Relaxed structures: FeB4

Films of FeB4 with (010) faces were cut to different thicknesses. Each has the bulk's composition, and bare surfaces. The in-plane lattice was held at the bulk's, and all atoms relaxed.

The (010) surface of FeB4 (Pnnm), 13.2 Å film, spin-polarized, relaxed in PBEsol (GPAW):
25
Lattice="2.9915 0 0 0 4.4791 0 0 0 25.5074" pbc="T T F"
B 0 1.263 6.452
B 0 2.859 6.811
Fe 1.496 0.07 7.481
B 0 1.529 8.169
B 0 3.327 8.416
B 1.496 1.093 9.128
B 1.496 3.732 9.403
Fe 0 2.23 10.146
B 1.496 0.75 10.804
B 1.496 3.393 11.071
B 0 1.144 11.786
B 0 2.998 12.058
Fe 1.496 0 12.754
B 0 1.481 13.45
B 0 3.335 13.721
B 1.496 1.086 14.437
B 1.496 3.729 14.703
Fe 0 2.249 15.362
B 1.496 0.747 16.105
B 1.496 3.387 16.38
B 0 1.153 17.091
B 0 2.951 17.339
Fe 1.496 4.409 18.027
B 0 1.62 18.697
B 0 3.216 19.056
